Relaxed structures: SrNiGa3

The amount of Si in SrNiGa3 was varied, by putting it in place of one Ga atom (6-fold site) in cells of 25 and 10 atoms. In each cell the atoms and the lattice relaxed.

SrNiGa3 (I4mm), relaxed in LDA (GPAW):
{"group": "I4mm", "cell": {"a": 4.23, "c": 10.163}, "sites": [["Ga", "2a", 0, 0, 0.5952], ["Ga", "4b", 0, 0.5, 0.2592], ["Ni", "2a", 0, 0, 0.3651], ["Sr", "2a", 0, 0, 0.0011]]}

SrNiGa3 (I4mm), relaxed in r2SCAN+rVV10 (our DFT code):
{"group": "I4mm", "cell": {"a": 4.27, "c": 10.338}, "sites": [["Ga", "2a", 0, 0, 0.598], ["Ga", "4b", 0, 0.5, 0.2577], ["Ni", "2a", 0, 0, 0.3665], ["Sr", "2a", 0, 0, 0.9998]]}

SrNiGa3 (I4mm), relaxed in HSE06 (our DFT code):
{"group": "I4mm", "cell": {"a": 4.303, "c": 10.448}, "sites": [["Ga", "2a", 0, 0, 0.5973], ["Ga", "4b", 0, 0.5, 0.2584], ["Ni", "2a", 0, 0, 0.3657], ["Sr", "2a", 0, 0, 0.9998]]}

Si substituting for Ga (6-fold site) in SrNiGa3 (I4mm), 6.67% Si, relaxed in r2SCAN (our DFT code):
25
Lattice="-6.4408 -2.1413 5.1614 2.146 -6.421 5.1614 -2.146 6.421 5.1614" pbc="T T T"
Si 0 -2.14 2.632
Ga -2.166 0.023 2.659
Ni 0.005 -0.11 3.715
Sr -6.437 -2.149 5.195
Sr -2.15 -2.137 5.153
Sr -2.15 2.148 5.195
Ga -0.012 -4.276 6.144
Ga -4.294 -0.001 6.185
Ga -4.259 4.294 6.19
Ga -2.135 -4.27 7.836
Ga -4.264 -2.136 7.825
Ga 0 -2.14 7.828
Ga -6.462 -0.033 7.849
Ga -2.125 0.032 7.849
Ga -4.323 2.135 7.825
Ni -2.148 -6.422 8.949
Ni -2.152 2.25 8.877
Ni -2.136 -2.123 8.95
Ni -6.451 2.122 8.95
Sr -4.291 -4.285 10.314
Sr -4.294 -0.001 10.326
Ga -6.43 -2.146 11.306
Ga -6.474 2.125 11.351
Ga -4.306 -2.152 12.998
Ga -6.421 -0.024 12.982

Si substituting for Ga (6-fold site) in SrNiGa3 (I4mm), 6.67% Si, relaxed in PBEsol (our DFT code):
25
Lattice="-6.4028 -2.1282 5.1194 2.133 -6.3809 5.1194 -2.133 6.3809 5.1194" pbc="T T T"
Si 0 -2.127 2.612
Ga -2.152 0.021 2.64
Ni 0.003 -0.109 3.69
Sr -2.137 -2.124 5.114
Sr -6.397 -2.137 5.157
Sr -2.139 2.136 5.157
Ga -0.011 -4.251 6.082
Ga -4.268 -0.001 6.127
Ga -4.236 4.268 6.128
Ga -2.123 -4.246 7.773
Ga -4.243 -2.125 7.765
Ga 0 -2.127 7.767
Ga -6.424 -0.035 7.791
Ga -2.112 0.033 7.791
Ga -4.293 2.124 7.765
Ni -2.137 2.235 8.809
Ni -2.135 -6.382 8.878
Ni -2.126 -2.111 8.876
Ni -6.411 2.109 8.876
Sr -4.267 -4.258 10.233
Sr -4.268 -0.001 10.246
Ga -6.393 -2.131 11.202
Ga -6.433 2.112 11.247
Ga -4.281 -2.137 12.892
Ga -6.384 -0.022 12.879

Si substituting for Ga (6-fold site) in SrNiGa3 (I4mm), 6.67% Si, relaxed in r2SCAN+rVV10 (our DFT code):
25
Lattice="-6.4072 -2.1305 5.1468 2.1348 -6.3885 5.1468 -2.1348 6.3885 5.1468" pbc="T T T"
Sr 0.003 -0.006 0.031
Si 0 -2.13 2.626
Ga -2.156 0.023 2.648
Ni 0.004 -0.106 3.712
Sr -2.14 -2.126 5.137
Sr -2.138 2.135 5.177
Ga -0.012 -4.252 6.128
Ga -4.271 -0.001 6.17
Ga -4.238 4.27 6.172
Ga -2.124 -4.25 7.811
Ga -4.243 -2.126 7.801
Ga 0 -2.13 7.805
Ga -6.429 -0.031 7.824
Ga -2.114 0.03 7.824
Ga -4.299 2.125 7.801
Ni -2.136 -6.389 8.929
Ni -2.126 -2.114 8.929
Ni -6.417 2.113 8.929
Ni -2.139 2.235 8.858
Sr -4.268 -4.263 10.284
Sr -4.271 -0.001 10.295
Ga -6.396 -2.138 11.275
Ga -6.439 2.117 11.319
Ga -6.387 -0.024 12.942
Ga -4.283 -2.14 12.958

Si substituting for Ga (6-fold site) in SrNiGa3 (I4mm), 6.67% Si, relaxed in HSE06 (our DFT code):
25
Lattice="-6.4581 -2.1477 5.1916 2.1514 -6.4392 5.1916 -2.1514 6.4392 5.1916" pbc="T T T"
Si 0 -2.147 2.639
Ga -2.174 0.022 2.682
Ni 0.007 -0.123 3.723
Sr -6.454 -2.157 5.233
Sr -2.151 -2.143 5.175
Sr -2.156 2.155 5.233
Ga -0.014 -4.292 6.173
Ga -4.305 -0.001 6.216
Ga -4.263 4.305 6.221
Ga -2.139 -4.282 7.89
Ga -4.272 -2.143 7.875
Ga 0 -2.147 7.884
Ga -6.484 -0.035 7.909
Ga -2.127 0.033 7.909
Ga -4.338 2.142 7.875
Ni -2.159 2.269 8.915
Ni -2.154 -6.44 8.997
Ni -2.142 -2.129 8.999
Ni -6.468 2.128 8.999
Sr -4.308 -4.297 10.367
Sr -4.305 -0.001 10.388
Ga -6.445 -2.149 11.365
Ga -6.499 2.133 11.413
Ga -4.319 -2.159 13.082
Ga -6.436 -0.023 13.065

Si substituting for Ga (6-fold site) in SrNiGa3 (I4mm), 16.7% Si, relaxed in r2SCAN (our DFT code):
10
Lattice="2.1401 -2.1202 5.1703 -2.1401 2.1202 5.1703 -4.2759 -4.2359 0" pbc="T T T"
Sr -0.01 0.002 0.024
Ga -2.107 -2.126 1.004
Si 0.001 -2.119 2.647
Ga -2.137 -4.237 2.653
Ga -4.277 -2.117 2.744
Ga -2.139 0.001 2.663
Ni -0.002 -0.096 3.749
Sr -2.128 -2.12 5.195
Ga -0.031 0.008 6.174
Ni -2.135 -2.022 8.919

Si substituting for Ga (6-fold site) in SrNiGa3 (I4mm), 16.7% Si, relaxed in PBEsol (our DFT code):
10
Lattice="2.1293 -2.1083 5.1182 -2.1293 2.1083 5.1182 -4.2556 -4.2136 0" pbc="T T T"
Sr -0.013 0 0.031
Ga -2.1 -2.118 0.982
Ga -2.127 -4.214 2.632
Si 0.001 -2.108 2.622
Ga -2.129 0.001 2.638
Ga -4.256 -2.106 2.717
Ni -0.002 -0.095 3.711
Sr -2.115 -2.106 5.149
Ga -0.027 0.011 6.1
Ni -2.126 -2.012 8.829

Si substituting for Ga (6-fold site) in SrNiGa3 (I4mm), 16.7% Si, relaxed in LDA (GPAW):
10
Lattice="2.1164 -2.0934 5.0502 -2.1164 2.0934 5.0502 -4.2297 -4.1838 0" pbc="T T T"
Sr -0.013 -0.002 0.039
Ga -2.094 -2.104 0.952
Ga -2.114 -4.185 2.61
Si 0.001 -2.093 2.596
Ga -2.116 0.001 2.614
Ga -4.231 -2.091 2.687
Ni -0.002 -0.09 3.652
Sr -2.102 -2.09 5.089
Ga -0.021 0.012 6.002
Ni -2.113 -2.002 8.702

Si substituting for Ga (6-fold site) in SrNiGa3 (I4mm), 16.7% Si, relaxed in r2SCAN+rVV10 (our DFT code):
10
Lattice="2.1296 -2.1109 5.153 -2.1296 2.1109 5.153 -4.2548 -4.2174 0" pbc="T T T"
Sr -0.009 0.001 0.023
Ga -2.099 -2.117 1.001
Ga -2.126 -4.219 2.644
Si 0.001 -2.11 2.637
Ga -4.256 -2.108 2.729
Ga -2.128 0.001 2.652
Ni -0.002 -0.094 3.742
Sr -2.118 -2.11 5.176
Ga -0.028 0.008 6.154
Ni -2.125 -2.015 8.895

Si substituting for Ga (6-fold site) in SrNiGa3 (I4mm), 16.7% Si, relaxed in HSE06 (our DFT code):
10
Lattice="2.1405 -2.1213 5.2122 -2.1405 2.1213 5.2122 -4.2749 -4.2366 0" pbc="T T T"
Ga -2.098 -2.137 1.005
Ga -2.136 -4.238 2.676
Si 0.002 -2.12 2.659
Ga -2.139 0.002 2.69
Ga -4.276 -2.117 2.793
Ni -0.002 -0.109 3.776
Sr -2.117 -2.122 5.234
Sr 2.12 -2.118 5.234
Ga -0.04 0.019 6.217
Ni -2.135 -2.01 8.989
